TiNi4Pt (F-43m)

TiNi4Pt was modelled from TiCo4Pt (F-43m) by replacing Co by Ni.

Method
r2SCAN: meta-GGA DFT (our DFT code), gave the structure
PBEsol: plane-wave DFT (our DFT code), relaxed for itself
SevenNet-l3i5: machine-learned potential, relaxed for itself

Computing times, on virtual CPUs of a shared AMD EPYC server
Method | k-points | One run
r2SCAN (our DFT code) | 10×10×10 | 58 s on 1 CPU
PBEsol (our DFT code) | 10×10×10 | 31 s on 1 CPU
r2SCAN+rVV10 (VASP) | 10×10×10 | not given
r2SCAN+SOC (VASP) | 10×10×10 | not given
SCAN+rVV10 (VASP) | 10×10×10 | not given
RPA@PBEsol (VASP) | n/a | not given
SevenNet-l3i5 | n/a | under 1 s on 1 CPU
One run is the wall time to compute the 6-atom cell from scratch, at fixed geometry with those k-points, plus any analysis of its bands, orbitals and charges, which differs between methods. The RPA's time for a cell covers about twenty starts of its program, on the primitive cell and several k-meshes, which count as one run.

The properties listed below are for a state with no moment on Ni. The density of states is a broadened average over interpolated bands, and can be 20% or more from the value at the Fermi level itself.

Properties
Formation energy (eV/atom): r2SCAN gives −0.393, PBEsol gives −0.418, SevenNet-l3i5 gives −0.436
Volume per atom (Å³): r2SCAN gives 11.91, PBEsol gives 11.79, SevenNet-l3i5 gives 12.06
Bulk modulus (GPa): PBEsol gives 236, SevenNet-l3i5 gives 228
Density of states at E_F (states/eV per atom): r2SCAN gives 0.92, PBEsol gives 1.03
Shear modulus (GPa): PBEsol gives 113, SevenNet-l3i5 gives 86
Debye temperature from elasticity (K): PBEsol gives 464, SevenNet-l3i5 gives 409

It has no band gap in r2SCAN, and the states at the Fermi level are mainly Ni d. The hybrid HSE06 in our DFT code has no result, as its electronic state failed the program's own checks. The hybrid HSE06 in the program VASP has no result, as it failed a test of convergence.

Stability
At 0 K, r2SCAN finds no imaginary vibration at the zone centre. The RPA's numerical error is about 5 meV per atom in a crystal with a clear gap and 15 in one without (40 in a magnetic metal), or at times three times that, so it doesn't resolve smaller differences. Its formation energies count from magnetic elements whose own energies can be 0.1 to 0.2 eV per atom off. In RPA@PBEsol (VASP), at the r2SCAN geometry and so with some strain energy, this crystal's formation energy from the elements is −0.378 eV/atom.

Structure
The crystal is cubic (F-43m). Its primitive cell in fractional coordinates:
a, b, c = 4.658, 4.658, 4.658 Å; α, β, γ = 60°, 60°, 60°
Ti 0 0 0
Ni 0.3754 0.8738 0.3754
Ni 0.3754 0.3754 0.8738
Ni 0.3754 0.3754 0.3754
Ni 0.8738 0.3754 0.3754
Pt 0.75 0.75 0.75